Relaxed structures: HfTa4C5

One point defect at a time was put into HfTa4C5: C vacancy (next to 2 Hf and 4 Ta); Hf-on-Ta antisite (site 1 of 2); H interstitial. The perfect cell has 30 atoms. Its lattice was held, and the atoms relaxed.

A neutral C vacancy (next to 2 Hf and 4 Ta) in HfTa4C5 (C2/m), 30-atom cell, relaxed in PBEsol:
29
Lattice="5.2422 -4.7377 -0.0002 5.2422 4.7377 -0.0002 -3.8128 0 6.739" pbc="T T T"
Hf 5.212 -3.191 0.026
Hf 5.212 0.032 0.026
Hf 5.236 3.158 0.003
C 3.768 -1.579 0.681
C 9.018 0.005 0.665
C 3.776 1.574 0.665
Ta 2.38 0.02 1.361
Ta 7.622 1.559 1.361
Ta 7.66 -1.579 1.467
C 6.201 -0.011 2.045
C 0.959 1.591 2.045
C 0.956 -1.579 2.055
Ta 4.765 -1.579 2.693
Ta -0.477 0.042 2.694
Ta 4.765 1.537 2.694
C 3.325 -3.142 3.379
C 3.325 -0.016 3.379
C 3.336 3.158 3.367
Ta 1.847 -1.579 3.966
Ta 7.142 0.015 4.053
Ta 1.9 1.564 4.053
C 5.71 -1.579 4.696
C 0.472 0.004 4.703
C 5.714 1.575 4.702
Ta 4.348 0.062 5.33
Ta -0.895 1.517 5.33
Ta -0.946 -1.579 5.365
C -2.343 0.007 6.055
C 2.9 1.572 6.055

A neutral Hf-on-Ta antisite (site 1 of 2) in HfTa4C5 (C2/m), 30-atom cell, relaxed in PBEsol:
30
Lattice="5.2422 -4.7377 -0.0002 5.2422 4.7377 -0.0002 -3.8128 0 6.739" pbc="T T T"
Hf 5.236 -3.164 0.006
Hf 5.24 0 0
Hf 5.236 3.164 0.006
C 3.769 -1.577 0.686
C 9.015 0 0.72
C 3.769 1.577 0.686
Ta 7.608 -1.582 1.368
Ta 2.365 0 1.351
Ta 7.608 1.582 1.368
C 0.952 -1.575 2.052
C 6.193 0 2.052
C 0.952 1.575 2.052
Ta 4.761 -1.583 2.688
Ta -0.474 0 2.704
Ta 4.761 1.583 2.688
C 3.335 0 3.339
C 3.337 -3.159 3.368
C 3.337 3.159 3.368
Ta 1.915 -1.572 4.042
Ta 7.162 0 4.046
Ta 1.915 1.572 4.042
C 5.736 -1.597 4.676
C 0.482 0 4.692
C 5.736 1.597 4.676
Ta -0.94 -1.572 5.373
Hf 4.304 0 5.376
Ta -0.94 1.572 5.373
C -2.346 0 6.05
C 2.884 -1.603 6.061
C 2.884 1.603 6.061

A neutral H interstitial in HfTa4C5 (C2/m), 30-atom cell, relaxed in PBEsol:
31
Lattice="5.2422 -4.7377 -0.0002 5.2422 4.7377 -0.0002 -3.8128 0 6.739" pbc="T T T"
C 3.73 1.528 0.631
C 3.78 -1.636 0.656
C 9.022 -0.045 0.655
H 4.868 1.528 0.864
Ta 7.629 1.528 1.35
Ta 7.623 -1.613 1.36
Ta 2.381 -0.069 1.36
C 0.949 -1.637 2.018
C 6.191 -0.044 2.018
C 0.968 1.528 2.022
Ta 4.784 -1.629 2.671
Ta -0.458 -0.052 2.671
Ta 4.788 1.528 2.785
C 3.346 -3.209 3.322
C 3.346 -0.052 3.345
C 3.346 3.109 3.345
Ta 1.933 -1.627 4.005
Ta 7.176 -0.054 4.005
Ta 1.921 1.528 4.017
C 5.736 -1.625 4.652
C 0.494 -0.056 4.652
C 5.737 1.528 4.683
Ta -0.939 -1.622 5.34
Ta 4.303 -0.059 5.339
Ta -0.946 1.528 5.293
C 2.927 -1.645 6.029
C -2.315 -0.036 6.029
C 2.903 1.528 6.034
Hf 1.443 -3.209 6.705
Hf 1.463 -0.12 6.664
Hf 1.463 3.177 6.664
